Crystal record: CrVCoSi (F-43m)

CrVCoSi was derived from CrMnCoSi (F-43m) by replacing Mn by V.

How was it computed?
Structure relaxed by PBEsol in our DFT code. Relaxed separately: the machine-learned potential SevenNet-0, r2SCAN (our DFT code) and r2SCAN-L (VASP).

Computing times, on virtual CPUs of a shared Intel Xeon server
Method | k-points | One run
PBEsol (our DFT code) | 12×12×12 | 56 s on 1 CPU
r2SCAN (our DFT code) | 12×12×12 | 60 s on 1 CPU
r2SCAN-L (VASP) | 12×12×12 | not given
HSE06 (VASP) | 10×10×10 | not given
RPA@PBEsol (VASP) | n/a | not given
SevenNet-0 | n/a | under 1 s on 1 CPU
PBEsol+DMFT (w2dynamics) | 18×18×18 | not given
One run is the wall time to compute the 4-atom cell from scratch, at fixed geometry with those k-points, plus any analysis of its bands, orbitals and charges, which differs between methods. HSE06 (VASP) takes its exact exchange from every second k-point along each axis. The RPA's time for a cell covers about twenty starts of its program, on the primitive cell and several k-meshes, which count as one run. DMFT's k-points and times are for primitive cells, which can have fewer atoms, and one run covers its bands and all the iterations of its loop.

The properties listed below are for a state with no moment on Co or Cr. The Fermi velocity is from interpolated bands, which at times puts it 10 to 20% too low. r2SCAN-L is an orbital-free form of r2SCAN, which takes the density's Laplacian in place of the kinetic energy density. The density of states is a broadened average over interpolated bands, and can be 20% or more from the value at the Fermi level itself.

Where are the atoms?
The crystal is cubic (F-43m). Its primitive cell in POSCAR format:
CrVCoSi
1.0
0 2.8123 2.8123
2.8123 0 2.8123
2.8123 2.8123 0
Si Cr V Co
1 1 1 1
Direct
0.25 0.25 0.25
0 0 0
0.75 0.75 0.75
0.5 0.5 0.5

What does the calculation predict?
Property | PBEsol | SevenNet-0 | r2SCAN | r2SCAN-L
Formation energy (eV/atom) | −0.429 | −0.432 | −0.327 | n/a
Volume per atom (Å³) | 11.12 | 11.66 | 11.23 | 11.32
Bulk modulus (GPa) | 253 | n/a | 253 | n/a
Density of states at E_F (states/eV per atom) | 0.41 | n/a | n/a | 0.18
Shear modulus (GPa) | 118 | n/a | 138 | n/a
Debye temperature from elasticity (K) | 607 | n/a | 656 | n/a
Highest phonon at Γ (cm⁻¹) | 362 | 266 | 369 | n/a
Mean Fermi velocity (10⁵ m/s) | 1.5 | n/a | n/a | 1.4

It has no band gap in PBEsol, and the states at the Fermi level are mainly Cr d and Co d. The hybrid HSE06 in our DFT code has no result, as its electronic state failed the program's own checks. Dynamical mean-field theory (PBEsol+DMFT in w2dynamics; U = 7.3 eV and J = 0.88 eV on Co d; U = 4.5 eV and J = 0.7 eV on Cr d; U = 4.9 eV and J = 0.64 eV on V d) describes the paramagnet at 600 K. Such results depend on U and J. The paramagnet is a Fermi liquid. It has a mass enhancement of 1.2 and no large unscreened d moment.

What is known of its stability?
At 0 K, PBEsol finds no imaginary vibration at the zone centre, though SevenNet-0 finds it unstable, with imaginary vibration at the zone centre (down to 37i cm⁻¹). The RPA's numerical error is about 5 meV per atom in a crystal with a clear gap and 15 in one without (40 in a magnetic metal), or at times three times that, so it doesn't resolve smaller differences. Its formation energies count from magnetic elements whose own energies can be 0.1 to 0.2 eV per atom off. In RPA@PBEsol (VASP), at the PBEsol geometry and so with some strain energy, this crystal's formation energy from the elements is −0.305 eV/atom.